Crystal record: Rb2SrCaAs2 (P-4m2)

The starting structure is a calculated one from the Open Quantum Materials Database.

We optimised the atoms and lattice with plane-wave r2SCAN in VASP, keeping the symmetry. For comparison we relaxed it with the hybrid HSE06 (VASP) and PBEsol (VASP).

Computing times, on virtual CPUs of a shared Intel Xeon server
Method | k-points | One run
r2SCAN (VASP) | 5×5×3 | not given
r2SCAN (GPAW) | 5×5×3 | 74 s on 2 CPUs
PBEsol (VASP) | 5×5×3 | not given
SCAN (VASP) | 5×5×3 | not given
DD-r2SCANH (VASP) | 3×3×2 | not given
HSE06 (VASP) | 3×3×2 | not given
One run is the wall time to compute the 6-atom cell from scratch, at fixed geometry with those k-points, plus any analysis of its bands, orbitals and charges, which differs between methods. One run of DD-r2SCANH (VASP) leaves out the run for its permittivity. Semilocal runs correct the energies, forces and stresses of HSE06 (VASP) for a coarse k-mesh, and a single run's time leaves them out.

The HSE06 k-mesh is coarse, which can put its gap about 0.05 eV off.

data_Rb2SrCaAs2
_symmetry_space_group_name_H-M 'P-4m2'
_symmetry_Int_Tables_number 115
_cell_length_a 5.303
_cell_length_b 5.303
_cell_length_c 7.986
_cell_angle_alpha 90
_cell_angle_beta 90
_cell_angle_gamma 90
loop_
_atom_site_label
_atom_site_fract_x
_atom_site_fract_y
_atom_site_fract_z
Ca1 0.5 0.5 0
As1 0.5 0 0.1886
Rb1 0 0.5 0.3773
Sr1 0 0 0

At 0 K, PBEsol finds no imaginary vibration at the zone centre, though the machine-learned potential PET-OMat-S finds a vibration that is very soft or unstable.

Band gap (eV): r2SCAN gives 1.53, HSE06 gives 1.71, PBEsol gives 1.05
Formation energy (eV/atom): r2SCAN gives −0.999, HSE06 gives −0.903, PBEsol gives −0.800
Volume per atom (Å³): r2SCAN gives 37.43, HSE06 gives 37.57, PBEsol gives 36.30
Bulk modulus (GPa): r2SCAN gives 21, PBEsol gives 21
Harmonic-mean electron mass (m_e): r2SCAN gives 0.248, HSE06 gives 0.229, PBEsol gives 0.215
Harmonic-mean hole mass (m_e): r2SCAN gives 1.10, HSE06 gives 1.07, PBEsol gives 0.93

In r2SCAN the gap is indirect; the valence edge is mainly As p; the conduction edge is mainly As s and Rb s. The hybrid DD-r2SCANH in the program VASP disagrees on the band gap, giving 2.23 eV.